Relaxed structures: SnSi3C2Ge2

Biaxial strain was applied to SnSi3C2Ge2 in the (010) plane. Positive strain is tensile. Indices refer to the conventional cell of the ordered crystal (Pm). The atoms and the rest of the lattice relaxed, so that the only stress is the imposed one.

SnSi3C2Ge2 (Pm), relaxed in r2SCAN (VASP):
{"group": "Pm", "cell": {"a": 5.099, "b": 3.594, "c": 7.248, "beta": 90.75}, "sites": [["C", "1a", 0.1977, 0, 0.2258], ["C", "1b", 0.7654, 0.5, 0.0071], ["Ge", "1a", 0.2607, 0, 0.7605], ["Ge", "1b", 0.7641, 0.5, 0.5071], ["Si", "1a", 0.0417, 0, 0.4627], ["Si", "1a", 0.9638, 0, 0.0204], ["Si", "1b", 0.5514, 0.5, 0.7921], ["Sn", "1b", 0.455, 0.5, 0.2242]]}

SnSi3C2Ge2 (Pm), -1.6% biaxial strain in the (010) plane, relaxed in r2SCAN (VASP):
{"group": "Pm", "cell": {"a": 5.017, "b": 3.622, "c": 7.132, "beta": 90.75}, "sites": [["C", "1a", 0.1998, 0, 0.2251], ["C", "1b", 0.7672, 0.5, 0.0083], ["Ge", "1a", 0.2614, 0, 0.76], ["Ge", "1b", 0.7654, 0.5, 0.5073], ["Si", "1a", 0.0409, 0, 0.4627], ["Si", "1a", 0.9625, 0, 0.0196], ["Si", "1b", 0.55, 0.5, 0.7927], ["Sn", "1b", 0.4529, 0.5, 0.2244]]}

SnSi3C2Ge2 (Pm), -1.6% biaxial strain in the (010) plane, relaxed in PBEsol (VASP):
{"group": "Pm", "cell": {"a": 5.01, "b": 3.605, "c": 7.13, "beta": 90.8}, "sites": [["C", "1a", 0.2012, 0, 0.2234], ["C", "1b", 0.769, 0.5, 0.0101], ["Ge", "1a", 0.2587, 0, 0.7603], ["Ge", "1b", 0.7641, 0.5, 0.5077], ["Si", "1a", 0.0438, 0, 0.4612], ["Si", "1a", 0.959, 0, 0.0198], ["Si", "1b", 0.5515, 0.5, 0.7942], ["Sn", "1b", 0.4525, 0.5, 0.2234]]}

SnSi3C2Ge2 (Pm), -0.8% biaxial strain in the (010) plane, relaxed in r2SCAN (VASP):
{"group": "Pm", "cell": {"a": 5.058, "b": 3.607, "c": 7.19, "beta": 90.75}, "sites": [["C", "1a", 0.1988, 0, 0.2254], ["C", "1b", 0.7662, 0.5, 0.0077], ["Ge", "1a", 0.261, 0, 0.7603], ["Ge", "1b", 0.7648, 0.5, 0.5072], ["Si", "1a", 0.0413, 0, 0.4627], ["Si", "1a", 0.9633, 0, 0.02], ["Si", "1b", 0.5507, 0.5, 0.7924], ["Sn", "1b", 0.4541, 0.5, 0.2243]]}

SnSi3C2Ge2 (Pm), -0.8% biaxial strain in the (010) plane, relaxed in PBEsol (VASP):
{"group": "Pm", "cell": {"a": 5.051, "b": 3.586, "c": 7.188, "beta": 90.8}, "sites": [["C", "1a", 0.2001, 0, 0.2239], ["C", "1b", 0.768, 0.5, 0.0094], ["Ge", "1a", 0.2581, 0, 0.7604], ["Ge", "1b", 0.7631, 0.5, 0.5076], ["Si", "1a", 0.0444, 0, 0.4613], ["Si", "1a", 0.9602, 0, 0.0202], ["Si", "1b", 0.5523, 0.5, 0.7939], ["Sn", "1b", 0.4539, 0.5, 0.2233]]}

SnSi3C2Ge2 (Pm), +0.8% biaxial strain in the (010) plane, relaxed in r2SCAN (VASP):
{"group": "Pm", "cell": {"a": 5.14, "b": 3.581, "c": 7.306, "beta": 90.75}, "sites": [["C", "1a", 0.1968, 0, 0.226], ["C", "1b", 0.7647, 0.5, 0.0067], ["Ge", "1a", 0.2604, 0, 0.7606], ["Ge", "1b", 0.7634, 0.5, 0.5071], ["Si", "1a", 0.0422, 0, 0.4626], ["Si", "1a", 0.9644, 0, 0.0208], ["Si", "1b", 0.5523, 0.5, 0.792], ["Sn", "1b", 0.4559, 0.5, 0.2241]]}

SnSi3C2Ge2 (Pm), +0.8% biaxial strain in the (010) plane, relaxed in PBEsol (VASP):
{"group": "Pm", "cell": {"a": 5.133, "b": 3.553, "c": 7.304, "beta": 90.8}, "sites": [["C", "1a", 0.1978, 0, 0.2247], ["C", "1b", 0.7661, 0.5, 0.0082], ["Ge", "1a", 0.2571, 0, 0.7608], ["Ge", "1b", 0.7615, 0.5, 0.5075], ["Si", "1a", 0.0454, 0, 0.4613], ["Si", "1a", 0.9619, 0, 0.0212], ["Si", "1b", 0.5541, 0.5, 0.7933], ["Sn", "1b", 0.456, 0.5, 0.223]]}

SnSi3C2Ge2 (Pm), +1.6% biaxial strain in the (010) plane, relaxed in r2SCAN (VASP):
{"group": "Pm", "cell": {"a": 5.181, "b": 3.568, "c": 7.364, "beta": 90.75}, "sites": [["C", "1a", 0.1958, 0, 0.2263], ["C", "1b", 0.7641, 0.5, 0.0062], ["Ge", "1a", 0.2602, 0, 0.7609], ["Ge", "1b", 0.7628, 0.5, 0.507], ["Si", "1a", 0.0426, 0, 0.4625], ["Si", "1a", 0.9647, 0, 0.0213], ["Si", "1b", 0.5532, 0.5, 0.7919], ["Sn", "1b", 0.4565, 0.5, 0.2239]]}

SnSi3C2Ge2 (Pm), +1.6% biaxial strain in the (010) plane, relaxed in PBEsol (VASP):
{"group": "Pm", "cell": {"a": 5.173, "b": 3.538, "c": 7.362, "beta": 90.8}, "sites": [["C", "1a", 0.1967, 0, 0.225], ["C", "1b", 0.7654, 0.5, 0.0076], ["Ge", "1a", 0.2568, 0, 0.761], ["Ge", "1b", 0.7609, 0.5, 0.5074], ["Si", "1a", 0.0459, 0, 0.4612], ["Si", "1a", 0.9624, 0, 0.0217], ["Si", "1b", 0.5551, 0.5, 0.7931], ["Sn", "1b", 0.4568, 0.5, 0.2228]]}

SnSi3C2Ge2 (Pm), +1.6% biaxial strain in the (010) plane, other dimensions held, relaxed in r2SCAN (VASP):
{"group": "Pm", "cell": {"a": 5.181, "b": 3.594, "c": 7.364, "beta": 90.75}, "sites": [["C", "1a", 0.196, 0, 0.2264], ["C", "1b", 0.7638, 0.5, 0.0062], ["Ge", "1a", 0.2612, 0, 0.7608], ["Ge", "1b", 0.7636, 0.5, 0.5069], ["Si", "1a", 0.0418, 0, 0.4626], ["Si", "1a", 0.965, 0, 0.0212], ["Si", "1b", 0.5527, 0.5, 0.7918], ["Sn", "1b", 0.4559, 0.5, 0.224]]}

SnSi3C2Ge2 (Pm), +1.6% biaxial strain in the (010) plane, other dimensions held, relaxed in PBEsol (VASP):
{"group": "Pm", "cell": {"a": 5.173, "b": 3.569, "c": 7.362, "beta": 90.8}, "sites": [["C", "1a", 0.197, 0, 0.2252], ["C", "1b", 0.7653, 0.5, 0.0076], ["Ge", "1a", 0.258, 0, 0.761], ["Ge", "1b", 0.7618, 0.5, 0.5073], ["Si", "1a", 0.045, 0, 0.4613], ["Si", "1a", 0.9625, 0, 0.0216], ["Si", "1b", 0.5545, 0.5, 0.7931], ["Sn", "1b", 0.456, 0.5, 0.2229]]}
